Relaxed structures from a DFT study of As on Te's site in Bi2Te3 (R-3m)

They can include metastable forms and reference structures, such as a clean host or a free molecule. Learned potentials proposed many of the starting structures, and made any amorphous part.

A periodic cell (AsBi20Te29, charge -1), relaxed in r2SCAN+rVV10:
50
Lattice="-10.9873 3.8061 0 -2.1975 6.3435 -10.4599 -2.1975 -8.8809 -10.4599" pbc="T T T"
Bi -13.294 0.041 -19.014
Bi -8.821 -0.035 -18.846
Te -11.075 -1.289 -17.172
Te -6.61 -1.335 -17.154
Te -13.234 2.48 -17.18
Te -8.816 2.486 -17.112
Te -4.369 -2.484 -14.278
Te -10.973 1.316 -14.272
Te -6.564 1.319 -14.276
Te -13.171 -2.515 -14.218
Te -8.835 -2.514 -14.237
Te -13.163 5.193 -14.209
Bi -6.608 -3.784 -12.557
Bi -13.191 0.02 -12.528
Bi -8.783 -0.003 -12.531
Bi -4.378 0.032 -12.532
Bi -10.997 3.838 -12.537
Bi -6.588 3.816 -12.522
Bi -11.087 -3.845 -12.388
Bi -13.16 7.763 -12.379
Te -8.776 -5.069 -10.468
Te -4.416 -5.054 -10.464
Te -10.989 -1.257 -10.46
Te -6.596 -1.267 -10.472
Te -2.198 -1.268 -10.465
Te -8.786 2.535 -10.462
Te -4.393 2.528 -10.473
Te -10.97 6.326 -10.468
Te -6.607 6.34 -10.46
Bi -2.225 -6.513 -8.575
Bi -4.305 5.113 -8.535
Bi -8.794 -2.551 -8.407
Bi -4.381 -2.575 -8.386
Bi -11.009 1.235 -8.392
Bi -6.6 1.266 -8.403
Bi -2.191 1.252 -8.396
Bi -8.778 5.053 -8.38
Te -2.217 -3.923 -6.719
Te -8.816 -0.047 -6.653
Te -4.412 -0.044 -6.656
Te -6.548 3.783 -6.699
Te -2.212 3.785 -6.709
Te -11.012 3.756 -6.649
Te -6.566 -1.218 -3.817
Te -2.151 -1.209 -3.755
Te -8.77 2.606 -3.779
Te -4.308 2.558 -3.762
Bi -6.565 1.301 -2.088
Bi -2.091 1.229 -1.918
As -10.986 3.807 -0.006

A periodic cell (AsBi20Te29, charge +1), relaxed in r2SCAN+rVV10:
50
Lattice="-10.9873 3.8061 0 -2.1975 6.3435 -10.4599 -2.1975 -8.8809 -10.4599" pbc="T T T"
Bi -8.722 0.014 -18.939
Bi -13.172 -0.065 -18.778
Te -10.957 -1.266 -17.189
Te -6.654 -1.315 -17.058
Te -13.262 2.497 -17.122
Te -12.985 -2.384 -14.403
Te -4.383 -2.448 -14.281
Te -6.589 1.305 -14.263
Te -10.939 1.388 -14.283
Te -8.802 -2.472 -14.233
Te -13.19 5.244 -14.15
Bi -10.955 -3.728 -12.57
Bi -13.146 0.101 -12.571
Bi -6.551 3.823 -12.578
Bi -6.571 -3.753 -12.505
Bi -8.799 0.074 -12.487
Bi -4.383 0.055 -12.488
Bi -10.985 3.905 -12.52
Bi -13.295 7.786 -12.248
Te -8.797 -5.094 -10.482
Te -4.364 -5.027 -10.54
Te -11.039 -1.305 -10.47
Te -6.627 -1.279 -10.458
Te -13.167 2.551 -10.477
Te -8.738 2.568 -10.466
Te -5.917 6.35 -10.498
Te -4.445 2.49 -10.382
As -3.164 6.331 -10.402
Te -10.964 6.36 -10.426
Bi -2.305 -6.498 -8.493
Bi -8.829 -2.591 -8.426
Bi -4.386 -2.574 -8.439
Bi -10.997 1.166 -8.439
Bi -2.194 1.207 -8.421
Bi -8.774 4.964 -8.366
Bi -6.634 1.183 -8.336
Bi -4.332 4.885 -8.081
Te -6.609 -3.865 -6.699
Te -2.216 -3.925 -6.737
Te -10.959 3.726 -6.703
Te -8.867 -0.115 -6.638
Te -4.386 -0.089 -6.637
Te -6.742 3.638 -6.526
Te -2.094 3.643 -6.502
Te -2.105 -1.243 -3.86
Te -4.436 2.681 -3.931
Te -6.546 -1.216 -3.836
Te -8.817 2.537 -3.706
Bi -2.077 1.432 -2.383
Bi -6.57 1.341 -2.136

A periodic cell (AsBi20Te29, charge +3), relaxed in r2SCAN+rVV10:
50
Lattice="-10.9873 3.8061 0 -2.1975 6.3435 -10.4599 -2.1975 -8.8809 -10.4599" pbc="T T T"
Bi -13.056 -0.023 -18.752
Bi -8.676 0.081 -18.844
Te -10.921 -1.288 -17.155
Te -13.105 2.529 -17.045
Te -6.556 -1.017 -16.864
Te -13.133 5.108 -14.363
Te -13.019 -2.465 -14.282
Te -4.342 -2.493 -14.274
Te -10.928 1.324 -14.268
Te -6.606 1.313 -14.328
Te -8.729 -2.542 -14.174
Bi -6.649 3.836 -12.705
Bi -13.218 7.565 -12.71
Bi -4.389 -0.009 -12.642
Bi -10.874 -3.765 -12.525
Bi -13.109 0.028 -12.498
Bi -8.781 0.049 -12.505
Bi -10.964 3.846 -12.529
Bi -6.494 -3.797 -12.385
Te -8.707 -5.118 -10.451
Te -4.287 -5.115 -10.46
Te -10.975 -1.286 -10.455
Te -6.536 -1.248 -10.485
Te -13.19 2.617 -10.499
Te -8.769 2.588 -10.522
Te -4.426 2.747 -10.488
Te -6.428 6.339 -10.524
Te -11.007 6.419 -10.509
As -3.951 5.35 -10.275
Bi -4.378 -2.515 -8.472
Bi -10.951 1.293 -8.505
Bi -8.812 5.049 -8.493
Bi -8.753 -2.56 -8.432
Bi -6.634 1.252 -8.37
Bi -2.169 1.28 -8.429
Bi -2.105 -6.274 -8.261
Bi -4.358 5.078 -7.48
Te -6.57 -3.808 -6.674
Te -2.148 -3.798 -6.672
Te -8.823 -0.033 -6.723
Te -4.413 -0.013 -6.686
Te -11.002 3.794 -6.739
Te -6.922 3.63 -6.575
Te -1.904 3.658 -6.455
Te -2.196 -1.241 -3.998
Te -6.607 -1.19 -3.912
Te -4.318 2.646 -3.863
Te -8.785 2.584 -3.822
Bi -2.159 1.284 -2.3
Bi -6.607 1.308 -2.187

A periodic cell (AsBi20Te29, charge +2, atomic moments summing to 0.5 μB), relaxed in r2SCAN+rVV10:
50
Lattice="-10.9873 3.8061 0 -2.1975 6.3435 -10.4599 -2.1975 -8.8809 -10.4599" pbc="T T T"
Bi -8.709 0.011 -18.934
Bi -13.135 -0.068 -18.749
Te -10.941 -1.278 -17.158
Te -13.22 2.507 -17.074
Te -6.632 -1.286 -17.045
Te -12.988 -2.392 -14.414
Te -4.379 -2.447 -14.266
Te -6.595 1.289 -14.263
Te -10.941 1.389 -14.273
Te -8.785 -2.472 -14.217
Te -13.195 5.228 -14.161
Bi -10.939 -3.736 -12.585
Bi -13.146 0.094 -12.57
Bi -6.573 3.8 -12.608
Bi -6.559 -3.76 -12.482
Bi -8.809 0.068 -12.48
Bi -4.402 0.051 -12.459
Bi -10.964 3.894 -12.496
Bi -13.279 7.713 -12.356
Te -8.79 -5.1 -10.482
Te -4.345 -5.059 -10.526
Te -11.022 -1.304 -10.469
Te -6.619 -1.277 -10.451
Te -13.166 2.548 -10.475
Te -8.741 2.587 -10.47
Te -6.002 6.336 -10.507
Te -4.427 2.516 -10.393
As -3.31 6.316 -10.438
Te -10.976 6.38 -10.426
Bi -4.398 -2.561 -8.461
Bi -10.969 1.178 -8.458
Bi -2.238 -6.432 -8.413
Bi -8.814 -2.593 -8.42
Bi -2.195 1.217 -8.429
Bi -6.613 1.198 -8.34
Bi -8.788 4.961 -8.34
Bi -4.347 4.923 -8.032
Te -6.596 -3.87 -6.702
Te -2.21 -3.912 -6.723
Te -8.84 -0.104 -6.656
Te -10.977 3.713 -6.692
Te -4.394 -0.083 -6.646
Te -6.744 3.64 -6.518
Te -2.095 3.656 -6.499
Te -2.128 -1.265 -3.901
Te -4.455 2.698 -3.94
Te -6.557 -1.223 -3.844
Te -8.805 2.545 -3.742
Bi -2.102 1.416 -2.439
Bi -6.58 1.344 -2.142

A periodic cell (AsBi20Te29, charge +5), relaxed in r2SCAN+rVV10:
50
Lattice="-10.9873 3.8061 0 -2.1975 6.3435 -10.4599 -2.1975 -8.8809 -10.4599" pbc="T T T"
Bi -8.709 0.077 -18.872
Bi -13.058 0.013 -18.744
Te -10.943 -1.258 -17.134
Te -6.557 -1.185 -16.955
Te -13.107 2.578 -17.038
Te -6.608 1.28 -14.382
Te -4.341 -2.507 -14.29
Te -13.052 -2.42 -14.341
Te -10.934 1.37 -14.268
Te -13.14 5.154 -14.332
Te -8.715 -2.458 -14.173
Bi -13.259 7.6 -12.751
Bi -4.416 -0.043 -12.667
Bi -6.658 3.823 -12.743
Bi -10.842 -3.685 -12.57
Bi -13.108 0.055 -12.516
Bi -8.784 0.117 -12.503
Bi -10.948 3.855 -12.501
Bi -6.498 -3.772 -12.389
Te -4.364 2.676 -10.555
Te -8.731 -5.104 -10.471
Te -4.306 -5.104 -10.488
Te -10.967 -1.291 -10.487
Te -6.54 -1.192 -10.471
Te -13.18 2.631 -10.496
Te -8.756 2.604 -10.488
Te -6.412 6.281 -10.502
Te -10.91 6.417 -10.439
As -3.99 5.272 -10.192
Bi -4.382 -2.519 -8.472
Bi -10.962 1.293 -8.509
Bi -8.753 -2.573 -8.44
Bi -2.161 1.243 -8.435
Bi -8.871 5.056 -8.431
Bi -2.078 -6.27 -8.315
Bi -6.646 1.198 -8.337
Bi -4.425 4.956 -7.466
Te -6.567 -3.817 -6.689
Te -2.169 -3.82 -6.691
Te -8.843 -0.049 -6.705
Te -4.394 -0.034 -6.689
Te -11.03 3.769 -6.704
Te -1.976 3.695 -6.423
Te -6.929 3.573 -6.31
Te -2.199 -1.22 -3.981
Te -6.596 -1.2 -3.934
Te -8.663 2.63 -3.948
Te -4.273 2.642 -3.84
Bi -2.131 1.375 -2.275
Bi -6.555 1.279 -2.212

A periodic cell (AsBi20Te29, charge +4, atomic moments summing to 0.6 μB), relaxed in r2SCAN+rVV10:
50
Lattice="-10.9873 3.8061 0 -2.1975 6.3435 -10.4599 -2.1975 -8.8809 -10.4599" pbc="T T T"
Bi -8.693 0.092 -18.854
Bi -13.056 -0.006 -18.754
Te -10.936 -1.275 -17.149
Te -13.102 2.546 -17.049
Te -6.554 -1.056 -16.879
Te -6.609 1.292 -14.357
Te -4.336 -2.498 -14.283
Te -13.04 -2.443 -14.313
Te -10.926 1.34 -14.268
Te -13.134 5.131 -14.347
Te -8.73 -2.516 -14.18
Bi -4.391 -0.023 -12.656
Bi -6.648 3.832 -12.724
Bi -13.206 7.584 -12.717
Bi -10.866 -3.742 -12.552
Bi -13.105 0.04 -12.51
Bi -8.783 0.068 -12.505
Bi -10.954 3.85 -12.515
Bi -6.496 -3.777 -12.386
Te -8.719 -5.109 -10.458
Te -4.298 -5.11 -10.473
Te -10.976 -1.293 -10.47
Te -6.535 -1.233 -10.483
Te -13.187 2.621 -10.496
Te -8.762 2.589 -10.511
Te -4.416 2.688 -10.496
Te -6.428 6.307 -10.514
Te -10.98 6.417 -10.483
As -3.994 5.279 -10.225
Bi -4.379 -2.513 -8.468
Bi -10.953 1.289 -8.507
Bi -8.84 5.057 -8.48
Bi -8.752 -2.555 -8.44
Bi -6.633 1.22 -8.368
Bi -2.167 1.253 -8.435
Bi -2.086 -6.262 -8.284
Bi -4.364 5.057 -7.455
Te -6.571 -3.803 -6.679
Te -2.157 -3.802 -6.675
Te -8.828 -0.032 -6.712
Te -4.406 -0.024 -6.681
Te -11.004 3.777 -6.722
Te -6.89 3.631 -6.525
Te -1.939 3.665 -6.438
Te -2.183 -1.23 -3.979
Te -6.603 -1.196 -3.917
Te -8.746 2.585 -3.856
Te -4.315 2.643 -3.853
Bi -2.163 1.343 -2.296
Bi -6.598 1.294 -2.187

A periodic cell (AsBi20Te29, charge -1), relaxed in r2SCAN+rVV10:
50
Lattice="-10.9873 3.8061 0 -2.1975 6.3435 -10.4599 -2.1975 -8.8809 -10.4599" pbc="T T T"
Bi -13.16 0.005 -18.872
Bi -8.776 -0.02 -18.851
Te -11.004 -1.315 -17.111
Te -6.599 -1.333 -17.103
Te -13.239 2.476 -17.081
Te -8.818 2.489 -17.111
Te -13.164 -2.47 -14.27
Te -8.742 -2.465 -14.278
Te -10.984 1.335 -14.266
Te -6.582 1.289 -14.264
Te -13.175 5.094 -14.256
As -4.371 -2.495 -14.218
Te -8.757 5.125 -14.235
Bi -6.446 -3.698 -12.634
Bi -4.411 -0.171 -12.628
Bi -13.319 0.116 -12.626
Bi -10.962 -3.761 -12.51
Bi -8.813 0.015 -12.512
Bi -10.991 3.829 -12.505
Bi -6.574 3.795 -12.508
Bi -13.188 7.604 -12.508
Te -13.174 -5.072 -10.466
Te -4.394 -5.077 -10.456
Te -10.975 6.349 -10.455
Te -6.587 6.342 -10.457
Te -8.775 -5.081 -10.45
Te -10.997 -1.272 -10.434
Te -6.62 -1.28 -10.439
Te -2.203 -1.262 -10.441
Te -8.789 2.535 -10.448
Te -4.386 2.534 -10.429
Bi -2.211 -6.381 -8.393
Bi -8.838 -2.559 -8.419
Bi -4.415 -2.568 -8.393
Bi -11.004 1.234 -8.401
Bi -6.593 1.244 -8.402
Bi -2.203 1.261 -8.398
Bi -4.385 5.016 -8.422
Bi -8.788 5.054 -8.389
Te -8.814 -0.054 -6.659
Te -4.416 -0.053 -6.653
Te -11.008 3.751 -6.652
Te -2.228 -3.865 -6.649
Te -6.608 3.757 -6.647
Te -2.203 3.776 -6.643
Te -2.169 -1.228 -3.792
Te -8.764 2.595 -3.786
Te -4.337 2.609 -3.828
Bi -6.561 1.321 -2.051
Bi -2.182 1.301 -2.065

A periodic cell (AsBi20Te29, charge +1), relaxed in r2SCAN+rVV10:
50
Lattice="-10.9873 3.8061 0 -2.1975 6.3435 -10.4599 -2.1975 -8.8809 -10.4599" pbc="T T T"
Bi -8.782 0.02 -18.891
Bi -13.115 0.085 -18.781
Te -10.955 -1.31 -17.107
Te -8.848 2.472 -17.128
Te -13.189 2.551 -17.112
Te -6.62 -1.228 -17.035
Te -4.377 -4.718 -16.605
As -4.411 -2.868 -14.698
Te -13.127 -2.598 -14.321
Te -8.791 -2.491 -14.294
Te -10.99 1.324 -14.308
Te -13.175 5.151 -14.259
Te -6.578 1.339 -14.25
Bi -13.353 -0.045 -12.899
Bi -6.498 -3.826 -12.762
Bi -10.945 -3.786 -12.461
Bi -8.819 0.019 -12.525
Bi -10.988 3.853 -12.513
Bi -6.624 3.866 -12.534
Bi -13.136 7.671 -12.531
Bi -4.43 0.25 -12.405
Te -4.379 -5.062 -10.486
Te -6.585 -1.254 -10.466
Te -8.794 2.532 -10.459
Te -4.404 2.525 -10.521
Te -8.771 -5.082 -10.439
Te -2.19 -1.294 -10.403
Te -11.021 -1.226 -10.448
Te -11.008 6.309 -10.444
Te -6.537 6.285 -10.414
Te -2.2 6.327 -10.433
Bi -2.181 0.986 -8.534
Bi -2.194 -6.318 -8.443
Bi -4.457 -2.607 -8.379
Bi -8.821 -2.5 -8.433
Bi -10.962 1.2 -8.371
Bi -6.608 1.2 -8.414
Bi -8.784 5.05 -8.383
Bi -4.363 5.193 -8.162
Te -4.417 -0.082 -6.66
Te -11.022 3.734 -6.659
Te -2.232 -3.875 -6.64
Te -8.797 -0.058 -6.613
Te -6.606 3.751 -6.631
Te -6.589 -1.21 -3.826
Te -2.165 -1.211 -3.807
Te -4.4 2.496 -3.791
Te -8.722 2.612 -3.758
Bi -2.186 1.245 -2.005
Bi -6.595 1.253 -2.018

A periodic cell (AsBi38Te56, charge +1), relaxed in r2SCAN+rVV10:
95
Lattice="-4.3949 10.1496 -10.4599 -15.3822 3.8061 0 -4.3949 12.687 10.4599" pbc="T T T"
Te -19.771 13.968 -10.361
Bi -13.172 12.725 -8.393
Bi -8.824 12.726 -8.398
Bi -17.59 12.86 -8.254
Bi -6.629 9.004 -8.242
Te -10.992 11.426 -6.701
Te -6.614 11.552 -6.657
Te -13.143 15.259 -6.734
Te -8.782 15.268 -6.735
Te -17.519 15.365 -6.679
Te -15.355 11.461 -6.635
Te -4.381 8.091 -6.184
As -4.393 9.801 -4.169
Te -17.551 10.024 -3.77
Te -8.788 10.135 -3.794
Te -15.368 13.987 -3.763
Te -6.639 6.213 -3.739
Te -11.002 6.346 -3.667
Te -13.16 10.162 -3.699
Te -10.977 14.008 -3.684
Te -6.593 14.068 -3.689
Te -17.562 17.825 -3.696
Te -13.17 17.798 -3.678
Te -8.814 17.847 -3.682
Bi -6.382 8.812 -2.359
Bi -17.705 12.653 -2.372
Bi -8.747 12.608 -2.119
Bi -4.353 5.042 -1.981
Bi -13.188 5.082 -1.964
Bi -15.326 8.901 -1.98
Bi -10.952 8.887 -1.998
Bi -13.178 12.707 -2.013
Bi -15.392 16.504 -2.001
Bi -11 16.558 -1.979
Bi -6.603 16.638 -2.004
Bi -13.123 20.311 -1.956
Bi -17.501 20.369 -2.021
Bi -8.812 5.098 -1.931
Bi -19.769 16.721 -1.916
Bi -8.766 20.346 -1.938
Te -4.387 7.615 -0.055
Te -6.574 11.393 -0.054
Te -17.594 15.193 -0.063
Te -19.781 19.004 -0.055
Te -6.597 3.815 0.033
Te -2.195 3.812 0.021
Te -13.167 7.628 0.011
Te -8.751 7.652 -0.013
Te -15.411 11.455 -0.031
Te -10.968 11.461 -0.007
Te -13.179 15.241 0.021
Te -15.377 19.036 0.02
Te -17.586 22.826 0.047
Te -11.029 3.787 0.1
Te -8.779 15.271 0.086
Te -10.966 19.076 0.094
Te -13.135 22.818 0.106
Te -21.985 22.873 0.085
Bi -13.254 10.188 1.949
Bi -10.891 6.425 1.976
Bi -6.569 6.38 1.996
Bi -4.414 10.113 1.975
Bi -17.601 10.173 1.982
Bi -8.813 10.155 2.036
Bi -6.579 13.813 2.015
Bi -15.438 13.955 1.995
Bi -8.79 17.543 1.958
Bi -17.572 17.69 1.99
Bi -13.182 17.764 2.035
Bi -15.375 6.39 2.066
Bi -11.063 13.906 2.064
Bi -15.42 21.561 2.063
Bi -19.813 21.665 2.162
Te -15.386 8.932 3.709
Te -10.994 8.918 3.702
Te -6.579 8.89 3.712
Te -17.594 12.684 3.704
Te -13.241 12.677 3.727
Te -8.79 12.666 3.738
Te -19.75 16.421 3.707
Te -6.585 16.394 3.719
Te -15.395 16.479 3.714
Te -10.992 16.451 3.735
Te -17.602 20.25 3.724
Te -13.215 20.295 3.777
Te -6.568 11.437 6.795
Te -15.372 11.479 6.77
Te -10.928 11.458 6.78
Te -17.579 15.242 6.798
Te -13.169 15.239 6.822
Te -8.776 15.196 6.796
Te -19.768 19.029 6.797
Bi -15.373 13.977 8.496
Bi -10.964 13.971 8.512
Bi -6.56 13.959 8.505

A periodic cell (AsBi38Te56, charge -1), relaxed in r2SCAN+rVV10:
95
Lattice="-4.3949 10.1496 -10.4599 -15.3822 3.8061 0 -4.3949 12.687 10.4599" pbc="T T T"
Bi -17.567 12.691 -8.416
Bi -13.201 12.681 -8.429
Bi -8.785 12.685 -8.414
Te -4.395 7.633 -6.697
Te -15.384 11.411 -6.718
Te -10.996 11.42 -6.713
Te -6.581 11.411 -6.694
Te -17.594 15.218 -6.701
Te -13.193 15.227 -6.722
Te -8.801 15.229 -6.715
Te -10.974 6.352 -3.765
Te -6.567 6.357 -3.783
Te -17.601 10.165 -3.791
Te -13.183 10.157 -3.763
Te -8.773 10.168 -3.783
As -4.401 10.152 -3.764
Te -6.599 13.929 -3.786
Te -15.409 13.968 -3.793
Te -11.005 13.954 -3.76
Te -17.584 17.731 -3.789
Te -13.188 17.762 -3.765
Te -8.782 17.75 -3.759
Bi -6.429 8.981 -2.185
Bi -17.745 12.784 -2.193
Bi -19.784 16.305 -2.187
Bi -4.387 5.085 -2.053
Bi -8.791 12.69 -2.053
Bi -15.397 16.486 -2.059
Bi -13.178 5.09 -2.047
Bi -8.76 5.109 -2.042
Bi -15.396 8.92 -2.049
Bi -10.955 8.893 -2.044
Bi -13.227 12.692 -2.049
Bi -10.991 16.495 -2.049
Bi -6.575 16.464 -2.043
Bi -17.599 20.264 -2.048
Bi -13.185 20.301 -2.044
Bi -8.782 20.296 -2.046
Te -10.986 3.808 -0.019
Te -6.585 3.799 -0.011
Te -2.199 3.806 -0.008
Te -13.196 7.62 -0.02
Te -8.801 7.611 0.005
Te -4.399 7.61 -0.009
Te -15.397 11.423 0.001
Te -11.001 11.427 -0.012
Te -6.604 11.419 -0.006
Te -17.585 15.224 -0.005
Te -13.193 15.228 -0.006
Te -8.796 15.232 -0.002
Te -19.781 19.023 0.003
Te -15.385 19.029 -0.006
Te -10.986 19.032 -0.004
Te -21.976 22.829 -0.016
Te -17.578 22.829 -0.018
Te -13.184 22.838 -0.008
Bi -15.372 6.337 2.045
Bi -6.606 6.346 2.011
Bi -10.974 6.374 2.01
Bi -8.814 10.139 2.019
Bi -4.415 10.144 2.021
Bi -17.593 10.153 2.015
Bi -13.232 10.169 1.996
Bi -15.405 13.947 2.012
Bi -11 13.95 2.038
Bi -6.601 13.944 2.013
Bi -17.598 17.749 2.014
Bi -13.197 17.756 2.033
Bi -8.791 17.768 2.045
Bi -19.784 21.519 1.989
Bi -15.391 21.563 2.031
Bi -10.984 21.569 2.035
Te -15.394 8.883 3.748
Te -11.005 8.887 3.74
Te -6.606 8.878 3.741
Te -17.592 12.686 3.745
Te -13.199 12.688 3.749
Te -8.797 12.683 3.746
Te -19.788 16.491 3.745
Te -15.393 16.491 3.743
Te -6.596 16.487 3.746
Te -17.586 20.298 3.743
Te -10.994 16.494 3.753
Te -13.19 20.301 3.751
Te -15.382 11.409 6.696
Te -10.996 11.403 6.7
Te -6.59 11.418 6.699
Te -17.577 15.226 6.695
Te -13.177 15.235 6.7
Te -8.784 15.224 6.692
Te -19.776 19.046 6.699
Bi -15.374 13.964 8.415
Bi -10.983 13.953 8.407
Bi -6.583 13.963 8.416
Te -19.776 16.494 10.447

A periodic cell (AsBi38Te56, charge +1), relaxed in r2SCAN+rVV10:
95
Lattice="-4.3949 10.1496 -10.4599 -15.3822 3.8061 0 -4.3949 12.687 10.4599" pbc="T T T"
Te -19.772 13.969 -10.358
Bi -13.169 12.73 -8.372
Bi -8.809 12.734 -8.373
Bi -6.623 8.996 -8.239
Bi -17.588 12.841 -8.235
Te -10.996 11.438 -6.662
Te -13.144 15.271 -6.689
Te -8.784 15.282 -6.688
Te -15.359 11.456 -6.604
Te -6.606 11.541 -6.619
Te -17.529 15.362 -6.634
Te -4.398 8.048 -6.178
As -4.379 9.806 -4.176
Te -6.632 6.223 -3.775
Te -17.545 10.025 -3.801
Te -8.784 10.139 -3.832
Te -15.368 13.975 -3.813
Te -11.001 6.331 -3.717
Te -13.159 10.15 -3.739
Te -10.979 14 -3.732
Te -6.585 14.042 -3.738
Te -17.572 17.816 -3.743
Te -13.177 17.792 -3.735
Te -8.804 17.833 -3.727
Bi -6.399 8.834 -2.359
Bi -17.703 12.651 -2.369
Bi -8.764 12.619 -2.129
Bi -4.364 5.032 -2.008
Bi -13.199 5.074 -1.99
Bi -8.821 5.083 -1.969
Bi -15.338 8.888 -2.002
Bi -10.957 8.875 -2.024
Bi -13.192 12.703 -2.04
Bi -15.402 16.495 -2.032
Bi -11.011 16.553 -2.009
Bi -6.611 16.618 -2.029
Bi -13.143 20.305 -1.987
Bi -8.776 20.339 -1.964
Bi -17.521 20.365 -2.04
Bi -19.779 16.707 -1.945
Te -4.388 7.616 -0.055
Te -19.775 18.997 -0.054
Te -6.596 3.811 0.031
Te -2.195 3.815 0.021
Te -13.163 7.632 0.017
Te -8.747 7.652 -0.009
Te -15.4 11.448 -0.02
Te -6.584 11.413 -0.041
Te -10.971 11.459 -0.01
Te -17.589 15.2 -0.05
Te -13.182 15.243 0.018
Te -15.378 19.033 0.021
Te -17.584 22.828 0.048
Te -11.032 3.789 0.094
Te -8.787 15.274 0.085
Te -10.972 19.071 0.083
Te -13.143 22.825 0.098
Te -21.973 22.861 0.072
Bi -10.89 6.433 2.016
Bi -6.561 6.388 2.022
Bi -4.405 10.125 2.001
Bi -17.59 10.186 2.01
Bi -13.235 10.2 1.985
Bi -6.57 13.837 2.044
Bi -15.417 13.964 2.027
Bi -8.782 17.558 1.981
Bi -17.562 17.7 2.025
Bi -15.364 6.407 2.094
Bi -8.798 10.162 2.052
Bi -11.045 13.915 2.082
Bi -13.175 17.771 2.064
Bi -15.406 21.567 2.087
Bi -19.793 21.652 2.167
Te -10.985 8.93 3.749
Te -6.586 8.901 3.757
Te -15.387 8.956 3.763
Te -17.596 12.702 3.751
Te -13.23 12.689 3.774
Te -8.789 12.678 3.777
Te -19.758 16.439 3.758
Te -6.591 16.425 3.766
Te -15.389 16.487 3.77
Te -10.988 16.466 3.784
Te -17.595 20.261 3.773
Te -13.218 20.302 3.823
Te -10.939 11.445 6.729
Te -6.568 11.423 6.749
Te -15.374 11.465 6.727
Te -17.573 15.233 6.75
Te -8.773 15.181 6.745
Te -19.767 19.017 6.742
Te -13.174 15.223 6.767
Bi -6.569 13.95 8.476
Bi -15.383 13.973 8.475
Bi -10.977 13.96 8.475

A periodic cell (AsBi20Te29, charge +1), relaxed in HSE06:
50
Lattice="-10.9873 3.8061 0 -2.1975 6.3435 -10.4599 -2.1975 -8.8809 -10.4599" pbc="T T T"
Bi -8.784 0.025 -18.901
Bi -13.108 0.093 -18.786
Te -10.955 -1.304 -17.14
Te -6.623 -1.226 -17.073
Te -13.175 2.565 -17.147
Te -4.382 -4.679 -16.615
As -4.417 -2.904 -14.672
Te -13.127 -2.599 -14.293
Te -8.79 -2.499 -14.261
Te -10.993 1.315 -14.278
Te -6.589 1.34 -14.223
Te -13.172 5.15 -14.23
Bi -13.354 -0.057 -12.897
Bi -6.499 -3.845 -12.763
Bi -10.947 -3.784 -12.452
Bi -8.824 0.018 -12.516
Bi -10.986 3.854 -12.507
Bi -6.629 3.867 -12.523
Bi -13.136 7.671 -12.522
Bi -4.438 0.279 -12.399
Te -4.382 -5.063 -10.481
Te -6.579 -1.249 -10.47
Te -8.796 2.531 -10.46
Te -4.403 2.504 -10.527
Te -8.78 -5.085 -10.433
Te -2.191 -1.27 -10.397
Te -11.015 -1.231 -10.445
Te -11.01 6.307 -10.444
Te -6.532 6.287 -10.416
Te -2.199 6.326 -10.434
Bi -2.191 -6.314 -8.458
Bi -2.171 0.967 -8.535
Bi -4.459 -2.611 -8.388
Bi -8.813 -2.496 -8.446
Bi -10.959 1.197 -8.382
Bi -6.608 1.196 -8.422
Bi -8.781 5.052 -8.393
Bi -4.366 5.196 -8.161
Te -6.643 -3.864 -6.692
Te -2.227 -3.869 -6.674
Te -4.417 -0.087 -6.691
Te -11.008 3.73 -6.686
Te -6.607 3.759 -6.66
Te -8.795 -0.05 -6.645
Te -6.591 -1.215 -3.796
Te -2.171 -1.213 -3.768
Te -4.405 2.481 -3.768
Te -8.729 2.605 -3.731
Bi -2.185 1.246 -1.992
Bi -6.599 1.254 -2.008

A periodic cell (AsBi20Te29, charge -1), relaxed in HSE06:
50
Lattice="-10.9873 3.8061 0 -2.1975 6.3435 -10.4599 -2.1975 -8.8809 -10.4599" pbc="T T T"
Bi -13.159 0.004 -18.881
Bi -8.774 -0.021 -18.861
Te -11.001 -1.309 -17.14
Te -6.596 -1.326 -17.131
Te -13.234 2.484 -17.112
Te -13.166 -2.478 -14.242
Te -8.745 -2.471 -14.249
As -4.376 -2.503 -14.187
Te -10.988 1.328 -14.239
Te -6.585 1.282 -14.235
Te -13.177 5.085 -14.228
Te -8.76 5.121 -14.207
Bi -6.449 -3.698 -12.625
Bi -4.413 -0.17 -12.618
Bi -13.32 0.115 -12.618
Bi -10.963 -3.762 -12.501
Bi -8.815 0.016 -12.503
Bi -10.991 3.829 -12.497
Bi -6.577 3.795 -12.499
Bi -13.189 7.604 -12.499
Te -13.174 -5.072 -10.466
Te -4.395 -5.074 -10.456
Te -10.974 6.347 -10.455
Te -6.585 6.342 -10.458
Te -8.776 -5.082 -10.449
Te -10.996 -1.275 -10.434
Te -6.619 -1.279 -10.44
Te -2.203 -1.261 -10.441
Te -8.79 2.534 -10.447
Te -4.387 2.536 -10.429
Bi -2.21 -6.38 -8.401
Bi -8.835 -2.559 -8.428
Bi -4.414 -2.567 -8.401
Bi -11.003 1.233 -8.41
Bi -6.591 1.243 -8.411
Bi -2.202 1.261 -8.406
Bi -4.384 5.016 -8.43
Bi -8.785 5.053 -8.398
Te -2.226 -3.857 -6.677
Te -6.618 -3.85 -6.68
Te -8.81 -0.048 -6.688
Te -4.412 -0.046 -6.681
Te -11.004 3.758 -6.683
Te -6.606 3.762 -6.676
Te -2.201 3.784 -6.671
Te -2.174 -1.236 -3.761
Te -8.768 2.588 -3.758
Te -4.341 2.602 -3.799
Bi -2.183 1.302 -2.056
Bi -6.563 1.322 -2.042
